Relaxed structures: Bi2TeSe

Biaxial strain was applied to Bi2TeSe in the (0001) plane. Positive strain is tensile. Indices refer to the conventional cell of the ordered crystal (P3m1). The atoms and the rest of the lattice relaxed, so that the only stress is the imposed one.

Bi2TeSe (P3m1), relaxed in PBE+D3(BJ) (GPAW):
{"group": "P3m1", "cell": {"a": 4.319, "c": 23.126}, "sites": [["Bi", "1a", 0, 0, 0.1263], ["Bi", "1a", 0, 0, 0.862], ["Bi", "1b", "1/3", "2/3", 0.3029], ["Bi", "1b", "1/3", "2/3", 0.5414], ["Bi", "1c", "2/3", "1/3", 0.4667], ["Bi", "1c", "2/3", "1/3", 0.7055], ["Se", "1a", 0, 0, 0.3675], ["Se", "1a", 0, 0, 0.6408], ["Se", "1b", "1/3", "2/3", 0.7834], ["Te", "1b", "1/3", "2/3", 0.0501], ["Te", "1c", "2/3", "1/3", 0.2153], ["Te", "1c", "2/3", "1/3", 0.9381]]}

Bi2TeSe (P3m1), +0.75% biaxial strain in the (0001) plane, relaxed in PBE+D3(BJ) (GPAW):
{"group": "P3m1", "cell": {"a": 4.351, "c": 22.93}, "sites": [["Bi", "1a", 0, 0, 0.1262], ["Bi", "1a", 0, 0, 0.8619], ["Bi", "1b", "1/3", "2/3", 0.3031], ["Bi", "1b", "1/3", "2/3", 0.5414], ["Bi", "1c", "2/3", "1/3", 0.4668], ["Bi", "1c", "2/3", "1/3", 0.7054], ["Se", "1a", 0, 0, 0.3675], ["Se", "1a", 0, 0, 0.6409], ["Se", "1b", "1/3", "2/3", 0.7833], ["Te", "1b", "1/3", "2/3", 0.0502], ["Te", "1c", "2/3", "1/3", 0.2154], ["Te", "1c", "2/3", "1/3", 0.9379]]}

Bi2TeSe (P3m1), +1.5% biaxial strain in the (0001) plane, relaxed in PBE+D3(BJ) (GPAW):
{"group": "P3m1", "cell": {"a": 4.383, "c": 22.732}, "sites": [["Bi", "1a", 0, 0, 0.1261], ["Bi", "1a", 0, 0, 0.8618], ["Bi", "1b", "1/3", "2/3", 0.3033], ["Bi", "1b", "1/3", "2/3", 0.5414], ["Bi", "1c", "2/3", "1/3", 0.4669], ["Bi", "1c", "2/3", "1/3", 0.7053], ["Se", "1a", 0, 0, 0.3674], ["Se", "1a", 0, 0, 0.6411], ["Se", "1b", "1/3", "2/3", 0.7833], ["Te", "1b", "1/3", "2/3", 0.0501], ["Te", "1c", "2/3", "1/3", 0.2154], ["Te", "1c", "2/3", "1/3", 0.9378]]}

Bi2TeSe (P3m1), +2.25% biaxial strain in the (0001) plane, relaxed in PBE+D3(BJ) (GPAW):
{"group": "P3m1", "cell": {"a": 4.416, "c": 22.536}, "sites": [["Bi", "1a", 0, 0, 0.126], ["Bi", "1a", 0, 0, 0.8619], ["Bi", "1b", "1/3", "2/3", 0.3034], ["Bi", "1b", "1/3", "2/3", 0.5414], ["Bi", "1c", "2/3", "1/3", 0.467], ["Bi", "1c", "2/3", "1/3", 0.7053], ["Se", "1a", 0, 0, 0.3671], ["Se", "1a", 0, 0, 0.6414], ["Se", "1b", "1/3", "2/3", 0.7833], ["Te", "1b", "1/3", "2/3", 0.05], ["Te", "1c", "2/3", "1/3", 0.2154], ["Te", "1c", "2/3", "1/3", 0.9378]]}

Bi2TeSe (P3m1), +2.25% biaxial strain in the (0001) plane, other dimensions held, relaxed in PBE+D3(BJ) (GPAW):
{"group": "P3m1", "cell": {"a": 4.416, "c": 23.127}, "sites": [["Bi", "1a", 0, 0, 0.1272], ["Bi", "1a", 0, 0, 0.861], ["Bi", "1b", "1/3", "2/3", 0.3027], ["Bi", "1b", "1/3", "2/3", 0.5406], ["Bi", "1c", "2/3", "1/3", 0.4676], ["Bi", "1c", "2/3", "1/3", 0.7058], ["Se", "1a", 0, 0, 0.3655], ["Se", "1a", 0, 0, 0.6428], ["Se", "1b", "1/3", "2/3", 0.7831], ["Te", "1b", "1/3", "2/3", 0.0527], ["Te", "1c", "2/3", "1/3", 0.2157], ["Te", "1c", "2/3", "1/3", 0.9355]]}
